Computed properties of Ca2Ti2MnO8 (C2/m)

This crystal was built from Ca2Mn3O8 (C2/m) by replacing 66.7% of the Mn by Ti in an ordered pattern.

Structure relaxed by PBEsol in our DFT code. Also run on that structure: the hybrid HSE06 (our DFT code) and PBE+U (VASP; U = 4.2 eV on Ti d, U = 4.5 eV on Mn d).

Computing times, on virtual CPUs of a shared Intel Xeon (Granite Rapids) server
Method | k-points | One run
PBEsol (our DFT code) | 5×5×5 | 83 s on 1 CPU
PBE+U (VASP) | 5×5×5 | not given
HSE06 (our DFT code) | 3×3×3 | 6.8 min on 2 CPUs
One run is the wall time to compute the 13-atom cell from scratch, at fixed geometry with those k-points, plus any analysis of its bands, orbitals and charges, which differs between methods.

The HSE06 k-mesh misses a band edge, which was reached by a step of 0.16 eV along the PBEsol bands. The formation energy's elemental references include antiferromagnetic fcc Mn. Bulk Ca2Ti2MnO8 was computed with parallel spins. At its relaxed geometry under PBEsol, the lower of two antiparallel starts ends within 15 meV per magnetic atom, so the true order is left open.

The crystal is monoclinic (C2/m). Its primitive cell in POSCAR format:
Ca2Ti2MnO8
1.0
5.513 -3.0133 -0.0254
5.513 3.0133 -0.0254
-1.6796 0 4.6258
O Ca Mn Ti
8 2 1 2
Direct
0.6084 0.6084 0.9673
0.3916 0.3916 0.0327
0.0982 0.0982 0.9
0.9018 0.9018 0.1
0.1122 0.6822 0.5989
0.6822 0.1122 0.5989
0.3178 0.8878 0.4011
0.8878 0.3178 0.4011
0.2748 0.2748 0.3394
0.7252 0.7252 0.6606
0 0 0.5
0.7354 0.2646 0
0.2646 0.7354 0

At 0 K, PBEsol finds no imaginary vibration at the zone centre. Its PBEsol energy of mixing from Ca2Mn3O8 and Ca2Ti3O8 in the C2/m structure is −6 meV/atom.

Property | Method and value
Band gap (eV) | PBEsol gives 1.83, HSE06 gives 4.09, PBE+U gives 2.53
Formation energy (eV/atom) | PBEsol gives −2.913
Spin moment per atom (μB) | PBEsol gives 0.23, HSE06 gives 0.23, PBE+U gives 0.23
Volume per atom (Å³) | PBEsol gives 11.80

In PBEsol the valence edge is mainly Mn d and O p; the conduction edge is mainly Mn d and Ti d.